MgZnSe2 (Pmn21)

This crystal was derived from MgZnO2 (Pmn21; itself made from ZnO by substitution) by replacing O by Se.

The geometry is from PBEsol (VASP, 520 eV cutoff) under symmetry constraints. Single-point runs followed with the hybrid HSE06@PBE (GPAW) and r2SCAN (VASP). Values from the machine-learned potential SevenNet-0+D3(BJ) follow a separate relaxation.

Computing times, on virtual CPUs of a shared server
Method | k-points | One run
PBEsol (VASP) | 6×4×4 | not given
r2SCAN (VASP) | 6×4×4 | not given
HSE06@PBE (GPAW) | 4×2×2 | 3 min on 4 CPUs
SevenNet-0+D3(BJ) | n/a | under 1 s on 1 CPU
One run is the wall time to compute the 8-atom cell from scratch, at fixed geometry with those k-points, plus any analysis of its bands, orbitals and charges, which differs between methods.

The crystal is orthorhombic, Pmn21 (No. 31), with a = 4.082 Å, b = 7.146 Å, c = 6.651 Å. Its sites are Se 2a (0, 0.427, 0.628), 2a (0, 0.097, 0.115); Mg 2a (0, 0.087, 0.499); Zn 2a (0, 0.421, 0.998). Mg has 4 Se at 2.55 to 2.58 Å; Zn has 4 Se at 2.44 to 2.47 Å.

Property | Method and value
Band gap (eV) | PBEsol gives 1.81, HSE06@PBE gives 2.91, r2SCAN gives 2.55
Formation energy (eV/atom) | PBEsol gives −0.927, SevenNet-0+D3(BJ) gives −0.946
Volume per atom (Å³) | PBEsol gives 24.25, SevenNet-0+D3(BJ) gives 24.30
Bulk modulus (GPa) | PBEsol gives 56, SevenNet-0+D3(BJ) gives 55
Harmonic-mean electron mass (m_e) | PBEsol gives 0.141, r2SCAN gives 0.177
Harmonic-mean hole mass (m_e) | PBEsol gives 0.37, r2SCAN gives 0.44
Shear modulus (GPa) | PBEsol gives 20, SevenNet-0+D3(BJ) gives 19

In PBEsol the gap is direct; the valence edge is mainly Se p; the conduction edge is mainly Se s and Zn s. Local-orbital PBE in the program CP2K has no result, as it failed a test of convergence.

At 0 K, PBEsol finds no imaginary vibration at the zone centre.